Relaxed structures: Na2PtH6

Films of Na2PtH6 were cut with (110) or (111) faces. Each has the bulk's composition, and bare surfaces. Indices refer to the conventional cell of the ordered crystal (Fm-3m). The in-plane lattice was held at the bulk's, and all atoms relaxed.

Na2PtH6 (Fm-3m), relaxed in r2SCAN (VASP):
{"group": "Fm-3m", "cell": {"a": 7.248}, "sites": [["H", "24e", 0, 0, 0.2259], ["Na", "8c", 0.25, 0.25, 0.25], ["Pt", "4a", 0, 0, 0]]}

Na2PtH6 (Fm-3m), relaxed in LDA (GPAW):
{"group": "Fm-3m", "cell": {"a": 7.082}, "sites": [["H", "24e", 0, 0, 0.2309], ["Na", "8c", 0.25, 0.25, 0.25], ["Pt", "4a", 0, 0, 0]]}

The (110) surface of Na2PtH6 (Fm-3m), 10.2 Å film, relaxed in r2SCAN (VASP):
36
Lattice="7.2485 0 0 0 5.1255 0 0 0 22.9999" pbc="T T F"
H 3.624 1.452 6.533
H 3.624 3.674 6.533
H 1.985 2.563 7.669
Pt 3.624 2.563 7.72
H 5.264 2.563 7.669
Na 1.995 0 7.784
Na 5.253 0 7.784
H 3.624 1.4 8.893
H 3.624 3.726 8.893
H 0 1.154 9.005
H 0 3.972 9.005
Pt 0 0 10.171
H 1.636 0 10.196
H 5.612 0 10.196
Na 1.816 2.563 10.21
Na 5.433 2.563 10.21
H 0 1.155 11.33
H 0 3.97 11.33
H 3.624 1.407 11.67
H 3.624 3.718 11.67
Na 1.809 0 12.79
Na 5.44 0 12.79
H 1.988 2.563 12.804
Pt 3.624 2.563 12.829
H 5.261 2.563 12.804
H 3.624 1.409 13.995
H 3.624 3.717 13.995
H 0 1.163 14.107
H 0 3.962 14.107
Na 1.629 2.563 15.216
Na 5.619 2.563 15.216
Pt 0 0 15.279
H 1.64 0 15.331
H 5.609 0 15.331
H 0 1.111 16.467
H 0 4.015 16.467

The (110) surface of Na2PtH6 (Fm-3m), 10.2 Å film, relaxed in PBEsol (Quantum ESPRESSO):
36
Lattice="7.2437 0 0 0 5.1221 0 0 0 22.9999" pbc="T T F"
H 3.622 1.457 6.519
H 3.622 3.665 6.519
H 1.978 2.561 7.661
Pt 3.622 2.561 7.72
H 5.266 2.561 7.661
Na 1.989 0 7.774
Na 5.255 0 7.774
H 3.622 1.395 8.896
H 3.622 3.727 8.896
H 0 1.16 8.998
H 0 3.962 8.998
Pt 0 0 10.165
H 1.642 0 10.192
H 5.601 0 10.192
Na 1.821 2.561 10.212
Na 5.423 2.561 10.212
H 0 1.16 11.328
H 0 3.962 11.328
H 3.622 1.401 11.672
H 3.622 3.721 11.672
Na 1.801 0 12.787
Na 5.443 0 12.787
H 1.979 2.561 12.808
Pt 3.622 2.561 12.835
H 5.264 2.561 12.808
H 3.622 1.401 14.002
H 3.622 3.721 14.002
H 0 1.166 14.104
H 0 3.956 14.104
Na 1.633 2.561 15.226
Na 5.61 2.561 15.226
Pt 0 0 15.28
H 1.644 0 15.339
H 5.6 0 15.339
H 0 1.104 16.48
H 0 4.018 16.48

The (110) surface of Na2PtH6 (Fm-3m), 10.2 Å film, relaxed in LDA (GPAW):
36
Lattice="7.0821 0 0 0 5.0078 0 0 0 22.9999" pbc="T T F"
H 3.541 1.403 6.601
H 3.541 3.605 6.601
H 1.906 2.504 7.739
H 5.176 2.504 7.739
Na 1.93 0 7.831
Na 5.152 0 7.831
Pt 3.541 2.504 7.792
H 0 1.156 9.035
H 3.541 1.344 8.961
H 3.541 3.663 8.961
H 0 3.852 9.035
Pt 0 0 10.195
H 1.634 0 10.22
H 5.448 0 10.22
Na 1.782 2.504 10.244
Na 5.3 2.504 10.244
H 0 1.154 11.352
H 0 3.854 11.352
H 3.541 1.35 11.648
H 3.541 3.658 11.648
Na 1.759 0 12.756
Na 5.323 0 12.756
H 1.907 2.504 12.78
Pt 3.541 2.504 12.805
H 5.175 2.504 12.78
H 0 1.16 14.038
H 3.541 1.348 13.964
H 3.541 3.659 13.964
H 0 3.848 14.038
Pt 0 0 15.208
Na 1.611 2.504 15.169
Na 5.471 2.504 15.169
H 1.635 0 15.261
H 5.447 0 15.261
H 0 1.101 16.399
H 0 3.907 16.399

The (111) surface of Na2PtH6 (Fm-3m), 12.5 Å film, relaxed in r2SCAN (VASP):
27
Lattice="5.1255 0 0 -2.5627 4.4388 0 0 0 23.4445" pbc="T T F"
H -1.142 2.3 6.562
H 1.142 2.3 6.562
H 0 4.278 6.562
Na 0 0 6.692
Pt 0 2.959 7.529
H 0 1.624 8.484
H -1.156 3.627 8.484
H 1.156 3.627 8.484
Na 2.563 1.48 8.579
Na 0 2.959 10.672
H 1.405 0.811 10.777
H 3.721 0.811 10.777
H 2.563 2.817 10.777
Pt 2.563 1.48 11.722
H 2.563 0.142 12.668
H 1.405 2.148 12.668
H 3.721 2.148 12.668
Na 0 0 12.772
Na 2.563 1.48 14.865
H 0 1.335 14.96
H -1.406 3.771 14.96
H 1.406 3.771 14.96
Pt 0 0 15.916
Na 0 2.959 16.753
H 1.142 0.659 16.883
H 3.983 0.659 16.883
H 2.563 3.12 16.883

The (111) surface of Na2PtH6 (Fm-3m), 12.5 Å film, relaxed in PBEsol (Quantum ESPRESSO):
27
Lattice="5.1221 0 0 -2.561 4.4358 0 0 0 23.4445" pbc="T T F"
H -1.143 2.297 6.532
H 1.143 2.297 6.532
H 0 4.278 6.532
Na 0 0 6.646
Pt 0 2.957 7.505
H 0 1.618 8.463
H -1.16 3.627 8.463
H 1.16 3.627 8.463
Na 2.561 1.479 8.568
Na 0 2.957 10.662
H 1.399 0.808 10.773
H 3.723 0.808 10.773
H 2.561 2.82 10.773
Pt 2.561 1.479 11.722
H 2.561 0.137 12.671
H 1.399 2.15 12.671
H 3.723 2.15 12.671
Na 0 0 12.783
Na 2.561 1.479 14.877
H 0 1.34 14.981
H -1.401 3.766 14.981
H 1.401 3.766 14.981
Pt 0 0 15.939
Na 0 2.957 16.798
H 1.143 0.66 16.913
H 3.979 0.66 16.913
H 2.561 3.116 16.913

The (111) surface of Na2PtH6 (Fm-3m), 12.5 Å film, relaxed in LDA (GPAW):
27
Lattice="5.0078 0 0 -2.5039 4.3369 0 0 0 23.4445" pbc="T T F"
H -1.141 2.233 6.64
H 1.141 2.233 6.64
H 0 4.208 6.64
Na 0 0 6.737
Pt 0 2.891 7.604
Na 2.504 1.446 8.641
H 0 1.559 8.556
H -1.154 3.558 8.556
H 1.154 3.558 8.556
Na 0 2.891 10.687
H 1.348 0.778 10.778
H 3.66 0.778 10.778
H 2.504 2.781 10.778
Pt 2.504 1.446 11.722
H 2.504 0.111 12.666
H 1.348 2.113 12.666
H 3.66 2.113 12.666
Na 0 0 12.757
Na 2.504 1.446 14.804
H 0 1.333 14.889
H -1.35 3.671 14.889
H 1.35 3.671 14.889
Pt 0 0 15.841
Na 0 2.891 16.708
H 1.141 0.659 16.805
H 3.867 0.659 16.805
H 2.504 3.02 16.805
